Relaxed structures: CdTe

A uniaxial stress strained CdTe along [001]. Positive strain is tensile. The atoms and the rest of the lattice relaxed, so that the only stress is the imposed one.

CdTe (Fm-3m), unstable to distortion according to a learned potential, relaxed in rMS-RPBEl (VASP):
{"group": "Fm-3m", "cell": {"a": 6.083}, "sites": [["Cd", "4a", 0, 0, 0], ["Te", "4b", 0, 0, 0.5]]}

CdTe (Fm-3m), -0.8% uniaxial strain along [001], relaxed in r2SCAN (VASP):
{"group": "I4/mmm", "cell": {"a": 4.311, "c": 6.036}, "sites": [["Cd", "2a", 0, 0, 0], ["Te", "2b", 0, 0, 0.5]]}

CdTe (Fm-3m), -0.8% uniaxial strain along [001], relaxed in PBEsol (GPAW):
{"group": "I4/mmm", "cell": {"a": 4.241, "c": 5.937}, "sites": [["Cd", "2a", 0, 0, 0], ["Te", "2b", 0, 0, 0.5]]}

CdTe (Fm-3m), -0.8% uniaxial strain along [001], relaxed in rMS-RPBEl (VASP):
{"group": "I4/mmm", "cell": {"a": 4.311, "c": 6.035}, "sites": [["Cd", "2a", 0, 0, 0], ["Te", "2b", 0, 0, 0.5]]}

CdTe (Fm-3m), -0.8% uniaxial strain along [001], relaxed in HSE06 (VASP):
{"group": "I4/mmm", "cell": {"a": 4.304, "c": 6.025}, "sites": [["Cd", "2a", 0, 0, 0], ["Te", "2b", 0, 0, 0.5]]}

CdTe (Fm-3m), +0.8% uniaxial strain along [001], relaxed in r2SCAN (VASP):
{"group": "I4/mmm", "cell": {"a": 4.293, "c": 6.133}, "sites": [["Cd", "2a", 0, 0, 0], ["Te", "2b", 0, 0, 0.5]]}

CdTe (Fm-3m), +0.8% uniaxial strain along [001], relaxed in PBEsol (GPAW):
{"group": "I4/mmm", "cell": {"a": 4.223, "c": 6.033}, "sites": [["Cd", "2a", 0, 0, 0], ["Te", "2b", 0, 0, 0.5]]}

CdTe (Fm-3m), +0.8% uniaxial strain along [001], relaxed in rMS-RPBEl (VASP):
{"group": "I4/mmm", "cell": {"a": 4.292, "c": 6.132}, "sites": [["Cd", "2a", 0, 0, 0], ["Te", "2b", 0, 0, 0.5]]}

CdTe (Fm-3m), +0.8% uniaxial strain along [001], relaxed in HSE06 (VASP):
{"group": "I4/mmm", "cell": {"a": 4.286, "c": 6.122}, "sites": [["Cd", "2a", 0, 0, 0], ["Te", "2b", 0, 0, 0.5]]}

CdTe (Fm-3m), +1.6% uniaxial strain along [001], relaxed in r2SCAN (VASP):
{"group": "I4/mmm", "cell": {"a": 4.285, "c": 6.182}, "sites": [["Cd", "2a", 0, 0, 0], ["Te", "2b", 0, 0, 0.5]]}

CdTe (Fm-3m), +1.6% uniaxial strain along [001], relaxed in PBEsol (GPAW):
{"group": "I4/mmm", "cell": {"a": 4.215, "c": 6.081}, "sites": [["Cd", "2a", 0, 0, 0], ["Te", "2b", 0, 0, 0.5]]}

CdTe (Fm-3m), +1.6% uniaxial strain along [001], relaxed in rMS-RPBEl (VASP):
{"group": "I4/mmm", "cell": {"a": 4.283, "c": 6.181}, "sites": [["Cd", "2a", 0, 0, 0], ["Te", "2b", 0, 0, 0.5]]}

CdTe (Fm-3m), +1.6% uniaxial strain along [001], relaxed in HSE06 (VASP):
{"group": "I4/mmm", "cell": {"a": 4.277, "c": 6.171}, "sites": [["Cd", "2a", 0, 0, 0], ["Te", "2b", 0, 0, 0.5]]}

CdTe (Fm-3m), +1.6% uniaxial strain along [001], other dimensions held, relaxed in r2SCAN (VASP):
{"group": "I4/mmm", "cell": {"a": 4.302, "c": 6.182}, "sites": [["Cd", "2a", 0, 0, 0], ["Te", "2b", 0, 0, 0.5]]}

CdTe (Fm-3m), +1.6% uniaxial strain along [001], other dimensions held, relaxed in PBEsol (GPAW):
{"group": "I4/mmm", "cell": {"a": 4.232, "c": 6.081}, "sites": [["Cd", "2a", 0, 0, 0], ["Te", "2b", 0, 0, 0.5]]}

CdTe (Fm-3m), +1.6% uniaxial strain along [001], other dimensions held, relaxed in rMS-RPBEl (VASP):
{"group": "I4/mmm", "cell": {"a": 4.302, "c": 6.181}, "sites": [["Cd", "2a", 0, 0, 0], ["Te", "2b", 0, 0, 0.5]]}

CdTe (Fm-3m), +1.6% uniaxial strain along [001], other dimensions held, relaxed in HSE06 (VASP):
{"group": "I4/mmm", "cell": {"a": 4.295, "c": 6.171}, "sites": [["Cd", "2a", 0, 0, 0], ["Te", "2b", 0, 0, 0.5]]}
